Relaxed structures: Zr2WSi2

Biaxial strain was applied to Zr2WSi2 in the (001) plane. Positive strain is tensile. Indices refer to the conventional cell of the ordered crystal (P4/mbm). The atoms and the rest of the lattice relaxed, so that the only stress is the imposed one.

Zr2WSi2 (P4/mbm), relaxed in PBEsol (GPAW):
{"group": "P4/mbm", "cell": {"a": 6.668, "c": 3.751}, "sites": [["Si", "4h", 0.1284, 0.3716, 0.5], ["W", "2b", 0, 0, 0.5], ["Zr", "4g", 0.1745, 0.6745, 0]]}

Zr2WSi2 (P4/mbm), relaxed in rev-vdW-DF2 (VASP):
{"group": "P4/mbm", "cell": {"a": 6.7, "c": 3.781}, "sites": [["Si", "4h", 0.1282, 0.3718, 0.5], ["W", "2b", 0, 0, 0.5], ["Zr", "4g", 0.1747, 0.6747, 0]]}

Zr2WSi2 (P4/mbm), relaxed in TM (VASP):
{"group": "P4/mbm", "cell": {"a": 6.679, "c": 3.767}, "sites": [["Si", "4h", 0.1278, 0.3722, 0.5], ["W", "2b", 0, 0, 0.5], ["Zr", "4g", 0.1746, 0.6746, 0]]}

Zr2WSi2 (P4/mbm), relaxed in vdW-DF (SIESTA):
{"group": "P4/mbm", "cell": {"a": 6.784, "c": 3.85}, "sites": [["Si", "4h", 0.1283, 0.3717, 0.5], ["W", "2b", 0, 0, 0.5], ["Zr", "4g", 0.1751, 0.6751, 0]]}

Zr2WSi2 (P4/mbm), +0.8% biaxial strain in the (001) plane, relaxed in r2SCAN (VASP):
{"group": "P4/mbm", "cell": {"a": 6.751, "c": 3.77}, "sites": [["Si", "4h", 0.1277, 0.3723, 0.5], ["W", "2b", 0, 0, 0.5], ["Zr", "4g", 0.1747, 0.6747, 0]]}

Zr2WSi2 (P4/mbm), +0.8% biaxial strain in the (001) plane, relaxed in PBEsol (GPAW):
{"group": "P4/mbm", "cell": {"a": 6.721, "c": 3.724}, "sites": [["Si", "4h", 0.1282, 0.3718, 0.5], ["W", "2b", 0, 0, 0.5], ["Zr", "4g", 0.1744, 0.6744, 0]]}

Zr2WSi2 (P4/mbm), +0.8% biaxial strain in the (001) plane, relaxed in rev-vdW-DF2 (VASP):
{"group": "P4/mbm", "cell": {"a": 6.754, "c": 3.754}, "sites": [["Si", "4h", 0.128, 0.372, 0.5], ["W", "2b", 0, 0, 0.5], ["Zr", "4g", 0.1746, 0.6746, 0]]}

Zr2WSi2 (P4/mbm), +0.8% biaxial strain in the (001) plane, relaxed in TM (VASP):
{"group": "P4/mbm", "cell": {"a": 6.732, "c": 3.74}, "sites": [["Si", "4h", 0.1276, 0.3724, 0.5], ["W", "2b", 0, 0, 0.5], ["Zr", "4g", 0.1745, 0.6745, 0]]}

Zr2WSi2 (P4/mbm), +1.6% biaxial strain in the (001) plane, relaxed in r2SCAN (VASP):
{"group": "P4/mbm", "cell": {"a": 6.805, "c": 3.744}, "sites": [["Si", "4h", 0.1275, 0.3725, 0.5], ["W", "2b", 0, 0, 0.5], ["Zr", "4g", 0.1747, 0.6747, 0]]}

Zr2WSi2 (P4/mbm), +1.6% biaxial strain in the (001) plane, relaxed in PBEsol (GPAW):
{"group": "P4/mbm", "cell": {"a": 6.774, "c": 3.697}, "sites": [["Si", "4h", 0.128, 0.372, 0.5], ["W", "2b", 0, 0, 0.5], ["Zr", "4g", 0.1743, 0.6743, 0]]}

Zr2WSi2 (P4/mbm), +1.6% biaxial strain in the (001) plane, relaxed in rev-vdW-DF2 (VASP):
{"group": "P4/mbm", "cell": {"a": 6.807, "c": 3.727}, "sites": [["Si", "4h", 0.1279, 0.3721, 0.5], ["W", "2b", 0, 0, 0.5], ["Zr", "4g", 0.1745, 0.6745, 0]]}

Zr2WSi2 (P4/mbm), +1.6% biaxial strain in the (001) plane, relaxed in TM (VASP):
{"group": "P4/mbm", "cell": {"a": 6.786, "c": 3.713}, "sites": [["Si", "4h", 0.1274, 0.3726, 0.5], ["W", "2b", 0, 0, 0.5], ["Zr", "4g", 0.1745, 0.6745, 0]]}

Zr2WSi2 (P4/mbm), +2.4% biaxial strain in the (001) plane, relaxed in r2SCAN (VASP):
{"group": "P4/mbm", "cell": {"a": 6.858, "c": 3.718}, "sites": [["Si", "4h", 0.1272, 0.3728, 0.5], ["W", "2b", 0, 0, 0.5], ["Zr", "4g", 0.1747, 0.6747, 0]]}

Zr2WSi2 (P4/mbm), +2.4% biaxial strain in the (001) plane, relaxed in PBEsol (GPAW):
{"group": "P4/mbm", "cell": {"a": 6.828, "c": 3.672}, "sites": [["Si", "4h", 0.1278, 0.3722, 0.5], ["W", "2b", 0, 0, 0.5], ["Zr", "4g", 0.1743, 0.6743, 0]]}

Zr2WSi2 (P4/mbm), +2.4% biaxial strain in the (001) plane, relaxed in rev-vdW-DF2 (VASP):
{"group": "P4/mbm", "cell": {"a": 6.861, "c": 3.701}, "sites": [["Si", "4h", 0.1277, 0.3723, 0.5], ["W", "2b", 0, 0, 0.5], ["Zr", "4g", 0.1745, 0.6745, 0]]}

Zr2WSi2 (P4/mbm), +2.4% biaxial strain in the (001) plane, relaxed in TM (VASP):
{"group": "P4/mbm", "cell": {"a": 6.839, "c": 3.687}, "sites": [["Si", "4h", 0.1271, 0.3729, 0.5], ["W", "2b", 0, 0, 0.5], ["Zr", "4g", 0.1744, 0.6744, 0]]}

Zr2WSi2 (P4/mbm), +2.4% biaxial strain in the (001) plane, relaxed in vdW-DF (SIESTA):
{"group": "P4/mbm", "cell": {"a": 6.947, "c": 3.77}, "sites": [["Si", "4h", 0.1277, 0.3723, 0.5], ["W", "2b", 0, 0, 0.5], ["Zr", "4g", 0.175, 0.675, 0]]}

Zr2WSi2 (P4/mbm), +2.4% biaxial strain in the (001) plane, other dimensions held, relaxed in r2SCAN (VASP):
{"group": "P4/mbm", "cell": {"a": 6.858, "c": 3.796}, "sites": [["Si", "4h", 0.1279, 0.3721, 0.5], ["W", "2b", 0, 0, 0.5], ["Zr", "4g", 0.1746, 0.6746, 0]]}

Zr2WSi2 (P4/mbm), +2.4% biaxial strain in the (001) plane, other dimensions held, relaxed in PBEsol (GPAW):
{"group": "P4/mbm", "cell": {"a": 6.828, "c": 3.751}, "sites": [["Si", "4h", 0.1284, 0.3716, 0.5], ["W", "2b", 0, 0, 0.5], ["Zr", "4g", 0.1742, 0.6742, 0]]}

Zr2WSi2 (P4/mbm), +2.4% biaxial strain in the (001) plane, other dimensions held, relaxed in rev-vdW-DF2 (VASP):
{"group": "P4/mbm", "cell": {"a": 6.861, "c": 3.781}, "sites": [["Si", "4h", 0.1284, 0.3716, 0.5], ["W", "2b", 0, 0, 0.5], ["Zr", "4g", 0.1744, 0.6744, 0]]}

Zr2WSi2 (P4/mbm), +2.4% biaxial strain in the (001) plane, other dimensions held, relaxed in TM (VASP):
{"group": "P4/mbm", "cell": {"a": 6.839, "c": 3.767}, "sites": [["Si", "4h", 0.1278, 0.3722, 0.5], ["W", "2b", 0, 0, 0.5], ["Zr", "4g", 0.1744, 0.6744, 0]]}
